Relaxed structures: CaGe2O5

In CaGe2O5, one Ca atom in 4 was replaced by Na, Sr or Bi. All runs used one cell of 32 atoms, in which the atoms and the lattice relaxed.

CaGe2O5 (C2/c), relaxed in r2SCAN+D3(BJ)-ATM:
{"group": "C2/c", "cell": {"a": 6.533, "b": 8.772, "c": 6.866, "beta": 113.07}, "sites": [["Ca", "4e", 0, 0.3296, 0.25], ["Ge", "4a", 0, 0, 0], ["Ge", "4e", 0, 0.3149, 0.75], ["O", "4e", 0, 0.0694, 0.25], ["O", "8f", 0.1064, 0.2017, 0.6019], ["O", "8f", 0.193, 0.4397, 0.9281]]}

CaGe2O5 (C2/c), relaxed in HISS:
{"group": "C2/c", "cell": {"a": 6.543, "b": 8.736, "c": 6.868, "beta": 113.47}, "sites": [["Ca", "4e", 0, 0.3274, 0.25], ["Ge", "4a", 0, 0, 0], ["Ge", "4e", 0, 0.3152, 0.75], ["O", "4e", 0, 0.0664, 0.25], ["O", "8f", 0.1027, 0.202, 0.6017], ["O", "8f", 0.195, 0.4399, 0.9223]]}

Na substituting for Ca in CaGe2O5 (C2/c), 1 in 4, spin-polarized, relaxed in r2SCAN:
32
Lattice="6.5817 0 -0.0769 -0.494 -4.3805 -6.3727 -0.494 4.3805 -6.3727" pbc="T T T"
Ge 5.579 -0.013 -12.729
O 4.845 -0.609 -11.212
O 2.397 -0.498 -10.11
Ge 4.209 -0.008 -9.595
O -0.605 0.563 -9.113
O 4.57 -1.795 -9.026
O 1.288 2.615 -8.938
Ge 3.496 -2.708 -8.014
Na 0.205 -1.452 -7.975
O 3.496 0.581 -8.014
Ge 0.205 1.607 -7.975
Ca 3.496 2.852 -8.014
O 5.704 2.615 -7.09
O 4.391 -3.875 -7.041
O 2.422 -1.795 -7.002
O 1.016 0.563 -6.838
Ge 2.783 -0.008 -6.433
O 4.595 -0.498 -5.918
O 1.29 3.877 -5.916
O 3.206 1.785 -5.771
O -0.095 -2.646 -5.671
Ca 5.411 1.505 -4.888
Ca 2.075 -2.875 -4.767
Ge 5.383 -1.631 -4.848
O 2.147 -0.609 -4.816
Ge 2.103 2.75 -4.807
O 4.28 -2.596 -3.885
O 1 1.735 -3.907
O 6.196 -0.504 -3.74
Ge 1.413 -0.013 -3.299
O 3.095 0.505 -2.614
O 0.699 0.578 -1.603

Na substituting for Ca in CaGe2O5 (C2/c), 1 in 4, spin-polarized, relaxed in PBEsol:
32
Lattice="6.5897 0 -0.0654 -0.5056 -4.391 -6.3568 -0.5056 4.391 -6.3568" pbc="T T T"
O 4.871 -0.612 -11.201
O 2.399 -0.485 -10.09
Ge 4.206 -0.01 -9.583
O -0.614 0.549 -9.098
O 4.569 -1.79 -8.998
O 1.3 2.605 -8.907
Ge 3.487 -2.724 -7.987
Na 0.192 -1.494 -7.954
O 3.487 0.596 -7.987
Ge 0.192 1.612 -7.954
Ca 3.487 2.881 -7.987
O 5.673 2.605 -7.067
O 2.404 -1.79 -6.976
O 4.309 -3.889 -6.932
O 0.997 0.549 -6.811
Ge -0.5 -4.381 -6.357
Ge 2.767 -0.01 -6.391
O 4.574 -0.485 -5.883
O 1.296 3.882 -5.893
O 3.213 1.784 -5.754
O -0.089 -2.641 -5.672
Ca 2.072 -2.887 -4.777
Ge 5.385 -1.645 -4.829
O 2.102 -0.612 -4.773
Ca 5.406 1.504 -4.839
Ge 2.093 2.746 -4.788
O 4.265 -2.607 -3.863
O 0.978 1.749 -3.88
O 6.183 -0.509 -3.724
Ge 1.389 0.01 -3.194
O 3.17 0.502 -2.685
O 0.697 0.605 -1.597

Na substituting for Ca in CaGe2O5 (C2/c), 1 in 4, spin-polarized, relaxed in r2SCAN+D3(BJ)-ATM:
32
Lattice="6.5551 0 -0.0701 -0.4985 -4.3726 -6.3598 -0.4985 4.3726 -6.3598" pbc="T T T"
Ge 5.544 -0.013 -12.698
O 4.815 -0.612 -11.183
O 2.373 -0.5 -10.077
Ge 4.184 -0.008 -9.571
O -0.604 0.564 -9.105
O 4.552 -1.79 -8.999
O 1.279 2.612 -8.916
Ge 3.474 -2.702 -7.994
Na 0.196 -1.446 -7.958
O 3.474 0.584 -7.994
Ge 0.196 1.603 -7.958
Ca 3.474 2.852 -7.994
O 5.669 2.612 -7.071
O 4.358 -3.865 -7.009
O 2.395 -1.79 -6.988
O 0.996 0.564 -6.812
Ge 2.763 -0.008 -6.416
O 4.574 -0.5 -5.91
O 1.286 3.868 -5.911
O 3.191 1.78 -5.755
O -0.096 -2.641 -5.661
Ca 5.385 1.498 -4.874
Ca 2.061 -2.875 -4.753
Ge 5.356 -1.628 -4.833
O 2.133 -0.612 -4.804
Ge 2.09 2.745 -4.794
O 4.255 -2.593 -3.872
O 0.987 1.731 -3.896
O 6.16 -0.504 -3.717
Ge 1.403 -0.013 -3.289
O 3.088 0.507 -2.618
O 0.695 0.582 -1.599

Na substituting for Ca in CaGe2O5 (C2/c), 1 in 4, spin-polarized, relaxed in HISS:
32
Lattice="6.5789 0 -0.1139 -0.4578 -4.3502 -6.3534 -0.4578 4.3502 -6.3534" pbc="T T T"
Ge 5.619 -0.017 -12.698
O 4.906 -0.596 -11.187
O 2.473 -0.493 -10.134
Ge 4.254 -0.01 -9.585
O 4.594 -1.786 -9.016
O -0.589 0.572 -9.046
O 1.321 2.606 -8.924
Ge 3.54 -2.706 -8.013
Na 0.25 -1.43 -7.956
O 3.54 0.555 -8.013
Ge 0.25 1.613 -7.956
Ca 3.54 2.814 -8.013
O 5.758 2.606 -7.102
O 4.43 -3.855 -7.048
O 2.485 -1.786 -7.01
O 1.089 0.572 -6.866
Ge 2.825 -0.01 -6.441
O 4.607 -0.493 -5.892
O 1.283 3.846 -5.888
O 3.219 1.776 -5.774
O -0.09 -2.637 -5.643
Ge 5.412 -1.617 -4.854
Ca 5.423 1.503 -4.881
Ca 2.114 -2.847 -4.791
O 2.173 -0.596 -4.839
Ge 2.125 2.733 -4.818
O 4.319 -2.574 -3.898
O 1.048 1.713 -3.915
O 6.254 -0.504 -3.785
Ge 1.461 -0.017 -3.328
O 3.107 0.496 -2.625
O 0.708 0.567 -1.603

Sr substituting for Ca in CaGe2O5 (C2/c), 1 in 4, relaxed in r2SCAN:
32
Lattice="6.5919 0 0.0105 -0.5785 -4.4196 -6.3457 -0.5785 4.4196 -6.3457" pbc="T T T"
O 4.747 -0.609 -11.091
O 2.226 -0.53 -9.986
Ge 4.045 0.007 -9.526
O -0.729 0.626 -9.074
O 4.434 -1.79 -8.916
O 1.208 2.64 -8.882
Ge 3.397 -2.796 -7.926
Sr 0.101 -1.465 -7.931
O 3.397 0.6 -7.926
Ge 0.101 1.673 -7.931
Ca 3.397 2.901 -7.926
O 5.586 2.64 -6.969
O 2.36 -1.79 -6.935
O 4.208 -3.899 -6.827
O 0.931 0.626 -6.787
Ge 2.748 0.007 -6.325
Ge 6.01 4.405 -6.332
O 4.567 -0.53 -5.865
O 1.239 3.869 -5.872
O -0.169 -2.671 -5.665
O 3.169 1.781 -5.681
O 2.046 -0.609 -4.76
Ca 5.358 1.507 -4.759
Ge 2.044 2.769 -4.768
Ca 2.014 -2.912 -4.746
Ge 5.328 -1.651 -4.738
O 0.949 1.748 -3.851
O 4.203 -2.639 -3.824
O 6.133 -0.55 -3.633
Ge 1.363 -0.015 -3.174
O 3.164 0.521 -2.678
O 0.679 0.556 -1.585

Sr substituting for Ca in CaGe2O5 (C2/c), 1 in 4, relaxed in PBEsol:
32
Lattice="6.5948 0 0.003 -0.5716 -4.4231 -6.3499 -0.5716 4.4231 -6.3499" pbc="T T T"
O 4.764 -0.629 -11.104
O 2.227 -0.521 -9.983
Ge 4.058 0.007 -9.537
O -0.708 0.617 -9.095
O 4.459 -1.796 -8.93
O 1.231 2.637 -8.892
Ge 3.407 -2.799 -7.935
Sr 0.11 -1.462 -7.937
O 3.407 0.62 -7.935
Ge 0.11 1.674 -7.937
Ca 3.407 2.907 -7.935
O 5.583 2.637 -6.979
O 2.356 -1.796 -6.941
O 4.205 -3.914 -6.824
O 0.928 0.617 -6.779
Ge 2.756 0.007 -6.333
Ge 6.019 4.409 -6.344
O 4.587 -0.521 -5.888
O 1.259 3.883 -5.893
O -0.15 -2.668 -5.673
O 3.189 1.786 -5.691
Ca 2.02 -2.918 -4.753
O 2.051 -0.629 -4.767
Ca 5.366 1.505 -4.768
Ge 2.05 2.771 -4.774
Ge 5.336 -1.652 -4.747
O 0.942 1.755 -3.851
O 4.197 -2.637 -3.83
O 6.128 -0.54 -3.628
Ge 1.367 -0.015 -3.177
O 3.181 0.509 -2.697
O 0.681 0.577 -1.587

Sr substituting for Ca in CaGe2O5 (C2/c), 1 in 4, relaxed in r2SCAN+D3(BJ)-ATM:
32
Lattice="6.5669 0 0.0166 -0.5823 -4.412 -6.3344 -0.5823 4.412 -6.3344" pbc="T T T"
O 4.719 -0.611 -11.066
O 2.203 -0.531 -9.957
Ge 4.021 0.007 -9.504
O -0.73 0.627 -9.067
O 4.412 -1.786 -8.895
O 1.2 2.636 -8.863
Ge 3.376 -2.791 -7.908
Sr 0.093 -1.458 -7.916
O 3.376 0.602 -7.908
Ge 0.093 1.67 -7.916
Ca 3.376 2.9 -7.908
O 5.553 2.636 -6.952
O 2.341 -1.786 -6.92
O 4.18 -3.89 -6.802
O 0.916 0.627 -6.765
Ge 2.732 0.007 -6.311
Ge 5.981 4.398 -6.314
O 4.55 -0.531 -5.858
O 1.235 3.86 -5.869
O -0.169 -2.668 -5.654
O 3.156 1.776 -5.667
Ge 2.031 2.764 -4.757
Ca 2.001 -2.912 -4.735
Ge 5.304 -1.648 -4.724
O 2.033 -0.611 -4.749
Ca 5.334 1.5 -4.746
O 4.179 -2.636 -3.814
O 0.938 1.744 -3.843
O 6.1 -0.552 -3.612
Ge 1.354 -0.014 -3.166
O 3.155 0.522 -2.679
O 0.675 0.559 -1.582

Sr substituting for Ca in CaGe2O5 (C2/c), 1 in 4, relaxed in HISS:
32
Lattice="6.5739 0 -0.0043 -0.5628 -4.3923 -6.3142 -0.5628 4.3923 -6.3142" pbc="T T T"
O 4.758 -0.583 -11.049
O 2.264 -0.528 -9.969
Ge 4.057 0.007 -9.488
O -0.728 0.617 -8.999
O 4.427 -1.777 -8.879
O 1.206 2.623 -8.843
Ge 3.405 -2.778 -7.895
Sr 0.118 -1.472 -7.893
O 3.405 0.575 -7.895
Ge 0.118 1.66 -7.893
Ca 3.405 2.869 -7.895
O 2.383 -1.777 -6.912
O 5.605 2.623 -6.948
O 4.233 -3.87 -6.83
O 0.965 0.617 -6.788
Ge 2.754 0.007 -6.303
Ge 6.007 4.378 -6.315
O 4.546 -0.528 -5.822
O 1.227 3.843 -5.821
O 3.153 1.77 -5.662
O -0.173 -2.654 -5.638
Ca 2.021 -2.88 -4.729
Ge 5.325 -1.639 -4.728
O 2.053 -0.583 -4.742
Ca 5.352 1.512 -4.748
Ge 2.048 2.753 -4.749
O 4.22 -2.622 -3.814
O 0.972 1.738 -3.835
O 6.147 -0.549 -3.655
Ge 1.366 -0.014 -3.162
O 3.14 0.522 -2.647
O 0.681 0.531 -1.579

Bi substituting for Ca in CaGe2O5 (C2/c), 1 in 4, relaxed in r2SCAN:
32
Lattice="6.6248 0 -0.0165 -0.5553 -4.4265 -6.3752 -0.5553 4.4265 -6.3752" pbc="T T T"
Ge 5.513 -0.014 -12.738
O 4.834 -0.613 -11.157
O 2.326 -0.498 -10.116
Ge 4.105 0.016 -9.598
O -0.704 0.596 -9.086
O 4.494 -1.814 -8.993
O 1.236 2.655 -8.919
Ge 3.446 -2.809 -7.979
Bi 0.134 -1.518 -7.971
O 3.446 0.58 -7.979
Ge 0.134 1.674 -7.971
Ca 3.446 2.893 -7.979
O 2.399 -1.814 -6.965
O 5.657 2.655 -7.04
O 4.271 -3.911 -6.884
O 0.972 0.596 -6.856
Ge 2.788 0.016 -6.361
O 1.258 3.888 -5.92
O 4.567 -0.498 -5.842
O 3.179 1.799 -5.739
O -0.121 -2.703 -5.622
Ca 2.078 -2.909 -4.772
Ge 5.387 -1.638 -4.781
O 2.059 -0.613 -4.802
Ca 5.37 1.518 -4.811
Ge 2.061 2.789 -4.802
O 0.944 1.724 -3.945
O 4.269 -2.628 -3.845
O 6.19 -0.539 -3.664
Ge 1.379 -0.014 -3.221
O 3.177 0.516 -2.7
O 0.689 0.614 -1.596

Bi substituting for Ca in CaGe2O5 (C2/c), 1 in 4, relaxed in PBEsol:
32
Lattice="6.6138 0 -0.0033 -0.5671 -4.4489 -6.4004 -0.5671 4.4489 -6.4004" pbc="T T T"
O 4.787 -0.638 -11.181
O 2.259 -0.505 -10.057
Ge 4.085 0.025 -9.612
O -0.682 0.573 -9.164
O 4.515 -1.828 -8.966
O 1.229 2.651 -8.952
Ge 3.425 -2.854 -8.003
Bi 0.118 -1.583 -8.001
O 3.425 0.629 -8.003
Ge 0.118 1.656 -8.001
Ca 3.425 2.913 -8.003
O 5.62 2.651 -7.053
O 2.334 -1.828 -7.039
O 4.214 -3.958 -6.866
O 0.917 0.573 -6.838
Ge 2.765 0.025 -6.393
Ge 6.031 4.419 -6.373
O 4.591 -0.505 -5.948
O 1.26 3.948 -5.933
O -0.149 -2.644 -5.745
O 3.175 1.815 -5.744
Ca 2.05 -2.926 -4.781
Ge 5.353 -1.619 -4.793
O 2.063 -0.638 -4.824
Ca 5.366 1.523 -4.824
Ge 2.063 2.83 -4.812
O 4.242 -2.633 -3.861
O 0.952 1.805 -3.857
O 6.157 -0.501 -3.672
Ge 1.386 -0.03 -3.232
O 3.203 0.491 -2.739
O 0.685 0.614 -1.601

Bi substituting for Ca in CaGe2O5 (C2/c), 1 in 4, relaxed in r2SCAN+D3(BJ)-ATM:
32
Lattice="6.6005 0 -0.0118 -0.5578 -4.4185 -6.3621 -0.5578 4.4185 -6.3621" pbc="T T T"
Ge 5.485 -0.014 -12.708
O 4.81 -0.615 -11.13
O 2.308 -0.496 -10.09
Ge 4.084 0.017 -9.576
O -0.704 0.599 -9.074
O 4.474 -1.81 -8.973
O 1.229 2.652 -8.899
Ge 3.428 -2.803 -7.96
Bi 0.128 -1.509 -7.954
O 3.428 0.581 -7.96
Ge 0.128 1.673 -7.954
Ca 3.428 2.891 -7.96
O 5.627 2.652 -7.021
O 4.246 -3.901 -6.858
O 2.382 -1.81 -6.947
O 0.96 0.599 -6.834
Ge 2.772 0.017 -6.344
O 1.254 3.878 -5.916
O 4.549 -0.496 -5.83
O 3.167 1.795 -5.724
O -0.12 -2.703 -5.605
Ca 2.069 -2.908 -4.763
Ge 5.365 -1.636 -4.768
O 2.046 -0.615 -4.79
Ca 5.344 1.511 -4.795
Ge 2.049 2.783 -4.79
O 0.933 1.715 -3.941
O 4.247 -2.623 -3.833
O 6.16 -0.541 -3.642
Ge 1.371 -0.014 -3.212
O 3.168 0.517 -2.7
O 0.686 0.615 -1.592
